Relaxed structures: MnFe3Pt2Ni2

In MnFe3Pt2Ni2, every Ni atom was replaced by Co or Pd. Each began in the structure of MnFe3Pt2Ni2, and the atoms and the lattice relaxed within its symmetry.

MnFe3Pt2Ni2 (Pmmm), spin-polarized, relaxed in r2SCAN+rVV10:
{"group": "Pmmm", "cell": {"a": 3.621, "b": 3.731, "c": 7.599}, "sites": [["Fe", "1g", 0, 0.5, 0.5], ["Fe", "2t", 0.5, 0.5, 0.2311], ["Mn", "1d", 0.5, 0, 0.5], ["Ni", "1b", 0.5, 0, 0], ["Ni", "1e", 0, 0.5, 0], ["Pt", "2q", 0, 0, 0.2409]]}

MnFe3Pt2Co2 (Pmmm), spin-polarized, relaxed in r2SCAN+rVV10:
{"group": "Pmmm", "cell": {"a": 3.74, "b": 3.786, "c": 7.306}, "sites": [["Co", "1b", 0.5, 0, 0], ["Co", "1e", 0, 0.5, 0], ["Fe", "1g", 0, 0.5, 0.5], ["Fe", "2t", 0.5, 0.5, 0.2244], ["Mn", "1d", 0.5, 0, 0.5], ["Pt", "2q", 0, 0, 0.2445]]}

MnFe3Pt2Pd2 (Pmmm), spin-polarized, relaxed in r2SCAN+rVV10:
{"group": "Pmmm", "cell": {"a": 3.672, "b": 3.858, "c": 7.901}, "sites": [["Fe", "1g", 0, 0.5, 0.5], ["Fe", "2t", 0.5, 0.5, 0.2459], ["Mn", "1d", 0.5, 0, 0.5], ["Pd", "1b", 0.5, 0, 0], ["Pd", "1e", 0, 0.5, 0], ["Pt", "2q", 0, 0, 0.2589]]}
